La2Rh4PtBi3 (P-4m2)

This crystal was built from La2Rh4NiAs3 (P-4m2) by replacing Ni by Fe, then replacing As by Bi, then replacing Fe by Pt.

The geometry is from r2SCAN (500 eV cutoff) under symmetry constraints. Values from the hybrid HSE06, PBEsol and the machine-learned potential MACE-MPA-0 follow a separate relaxation.

Computing times, on virtual CPUs of a shared AMD EPYC server
Method | k-points | One run
r2SCAN | 7×7×3 | 62 s on 1 CPU
PBEsol | 7×7×3 | 40 s on 1 CPU
r2SCAN (second run) | 7×7×3 | 50 s on 1 CPU
HISS | 7×7×3 | 80 s on 6 CPUs
HSE06 | 7×7×3 | 87 s on 6 CPUs
MACE-MPA-0 | n/a | under 1 s on 1 CPU
One run is the wall time to compute the 10-atom cell from scratch, at fixed geometry with those k-points, plus any analysis of its bands, orbitals and charges, which differs between methods.

HSE06 tends to make a metal's bands too wide and its moments too large, so a GGA is often nearer to measurement. The density of states is a broadened average over interpolated bands, and can be 20% or more from the value at the Fermi level itself.

Property | r2SCAN | HSE06 | PBEsol | MACE-MPA-0
Formation energy (eV/atom) | −0.586 | −0.727 | −0.504 | −0.534
Volume per atom (Å³) | 22.16 | 21.83 | 21.58 | 22.45
Bulk modulus (GPa) | 111 | n/a | 116 | 92
Density of states at E_F (states/eV per atom) | 0.47 | 0.39 | 0.49 | n/a
Shear modulus (GPa) | 27 | n/a | 29 | 20
Debye temperature from elasticity (K) | 186 | n/a | 189 | 161
Highest phonon at Γ (cm⁻¹) | n/a | 217 | 213 | 182

It has no band gap in r2SCAN. It has none in HISS or HSE06 either.

At 0 K, PBEsol finds no imaginary vibration at the zone centre.

The crystal is tetragonal (P-4m2). Its primitive cell in extended XYZ format, in Å:
10
Lattice="4.2101 0 0 0 4.2101 0 0 0 12.5042" pbc="T T T"
Pt 0 0 0
Bi 2.105 2.105 0
Bi 0 2.105 7.88
Bi 2.105 0 4.624
Rh 2.105 2.105 6.252
Rh 0 0 6.252
Rh 0 2.105 10.521
Rh 2.105 0 1.983
La 0 2.105 2.709
La 2.105 0 9.795